HfZr2TiSe8 (P-4m2)

This crystal was built from HfZr2TiO8 (P-4m2; itself made from ZrO2 by substitution) by replacing O by Se.

How was it computed?
The geometry is from PBE (VASP, 520 eV cutoff) under symmetry constraints. Single-point runs followed with the hybrid HSE06 (our DFT code). Values from PBEsol+U (our DFT code; an effective U of 4 eV on Ti d (orthogonalised atomic orbitals)) and the machine-learned potential MACE-MPA-0 follow a separate relaxation.

Computing times, on virtual CPUs of a shared Intel Xeon (Granite Rapids) server
Method | k-points | One run
PBE (VASP) | 6×6×2 | not given
PBEsol+U (our DFT code) | 6×6×2 | 68 s on 1 CPU
r2SCAN (our DFT code) | 6×6×2 | 2.1 min on 1 CPU
HSE06 (our DFT code) | 3×3×1 | 3 min on 2 CPUs
MACE-MPA-0 | n/a | under 1 s on 1 CPU
One run is the wall time to compute the 12-atom cell from scratch, at fixed geometry with those k-points, plus any analysis of its bands, orbitals and charges, which differs between methods.

A machine-learned potential finds that this structure, once disturbed, distorts and gains at least 215 meV per atom.

Where are the atoms?
data_HfZr2TiSe8
_symmetry_space_group_name_H-M 'P-4m2'
_symmetry_Int_Tables_number 115
_cell_length_a 4.599
_cell_length_b 4.599
_cell_length_c 13.354
_cell_angle_alpha 90
_cell_angle_beta 90
_cell_angle_gamma 90
loop_
_atom_site_label
_atom_site_fract_x
_atom_site_fract_y
_atom_site_fract_z
Se1 0.5 0 0.3563
Se2 0.5 0 0.1018
Se3 0 0.5 0.1498
Se4 0 0.5 0.4051
Ti1 0 0 0.5
Zr1 0.5 0.5 0.2532
Hf1 0 0 0

Hf has 8 Se at 2.67 to 3.05 Å; Zr has 8 Se at 2.68 to 3.07 Å; Ti has 8 Se at 2.63 to 2.99 Å.

What does the calculation predict?
Band gap (eV): PBE gives 0.12, HSE06 gives 0.91, PBEsol+U gives 0.21
Formation energy (eV/atom): PBE gives −0.976, MACE-MPA-0 gives −0.961
Volume per atom (Å³): PBE gives 23.53, PBEsol+U gives 22.65, MACE-MPA-0 gives 23.56
Highest TO phonon at Γ (cm⁻¹): MACE-MPA-0 gives 215

The PBE gap is so narrow that the bands may be crossed or inverted.

What is known of its stability?
At 0 K, PBE in our DFT code finds it unstable, with imaginary vibration at the zone centre (down to 113i cm⁻¹).